Lu2ScCd9 (P-3m1)

This crystal was derived from Lu2ScIn9 (P-3m1; itself made from LuIn3 by substitution) by replacing In by Cd.

Structure relaxed by PBE in the program VASP. Relaxed separately: the machine-learned potential PET-MAD-S 1.6.

Computing times, on virtual CPUs of a shared server
Method | k-points | One run
PBE (VASP) | 6×6×4 | 2.8 min on 4 CPUs
PET-MAD-S 1.6 | n/a | under 1 s on 1 CPU
One run is the wall time to compute the 12-atom cell from scratch, at fixed geometry with those k-points, plus any analysis of its bands, orbitals and charges, which differs between methods.

A machine-learned potential finds that this structure, once disturbed, distorts and gains at least 5 meV per atom. The density of states is a broadened average over interpolated bands, and can be 20% or more from the value at the Fermi level itself.

Method | Formation energy (eV/atom) | Volume per atom (Å³) | Bulk modulus (GPa) | Density of states within 0.4 eV of E_F (states/eV per atom)
PBE | −0.193 | 23.07 | n/a | 0.73
PET-MAD-S 1.6 | −0.218 | 22.24 | 61 | n/a

It has no band gap in PBE, and the states at the Fermi level are mainly Cd p, Lu d and Sc d.

At 0 K, PET-MAD-S 1.6 finds no imaginary vibration in a supercell of 48 atoms.

The crystal is trigonal (P-3m1). Its primitive cell in POSCAR format:
Lu2ScCd9
1.0
0 -5.5316 3.1937
0 5.5316 3.1937
-7.8363 0 0
Sc Cd Lu
1 9 2
Direct
0 0 0
0.8351 0.6702 0.6713
0.6702 0.8351 0.3287
0.1649 0.8351 0.3287
0.5 0 0
0.3298 0.1649 0.6713
0.8351 0.1649 0.6713
0.1649 0.3298 0.3287
0 0.5 0
0.5 0.5 0
0.6667 0.3333 0.338
0.3333 0.6667 0.662